Crystal record: Cs3TaNb2O9 (Cmmm)

This crystal was modelled from K3TaNb2O9 (Cmmm; itself made from KNbO3 by substitution) by replacing K by Cs.

We optimised the atoms and lattice with plane-wave PBEsol in VASP, keeping the symmetry. We then ran the hybrid HSE06@PBE (GPAW) on the result. For comparison we relaxed it with the machine-learned potential SevenNet-0.

Computing times, on virtual CPUs of a shared server
Method | k-points | One run
PBEsol (VASP) | 5×5×6 | not given
HSE06@PBE (GPAW) | 3×3×3 | 7.7 min on 6 CPUs
SevenNet-0 | n/a | under 1 s on 1 CPU
One run is the wall time to compute the 15-atom cell from scratch, at fixed geometry with those k-points, plus any analysis of its bands, orbitals and charges, which differs between methods.

A machine-learned potential finds that this structure, once disturbed, distorts and gains at least 204 meV per atom.

The crystal is orthorhombic (Cmmm). Its primitive cell in fractional coordinates:
a, b, c = 9.165, 9.165, 4.098 Å; α, β, γ = 90°, 90°, 143.13°
O 0 0.5 0.5
O 0.6666 0.3334 0
O 0.5 0 0.5
O 0.333 0.1665 0.5
O 0 0 0
O 0.8335 0.667 0.5
O 0.667 0.8335 0.5
O 0.3334 0.6666 0
O 0.1665 0.333 0.5
Cs 0.8329 0.1671 0
Cs 0.1671 0.8329 0
Cs 0.5 0.5 0
Nb 0.6665 0.3335 0.5
Nb 0.3335 0.6665 0.5
Ta 0 0 0.5

Ta has 6 O at 2.05 Å; Nb has 6 O at 2.05 Å.

At 0 K, SevenNet-0 finds it unstable, with imaginary vibration at the zone centre (down to 314i cm⁻¹).

Band gap (eV): PBEsol gives 1.44, HSE06@PBE gives 3.18
Formation energy (eV/atom): PBEsol gives −2.444, SevenNet-0 gives −2.289
Volume per atom (Å³): PBEsol gives 13.77, SevenNet-0 gives 14.39
Harmonic-mean electron mass (m_e): PBEsol gives 0.387

In PBEsol the gap is direct; the valence edge is mainly O p; the conduction edge is mainly Nb d and Ta d.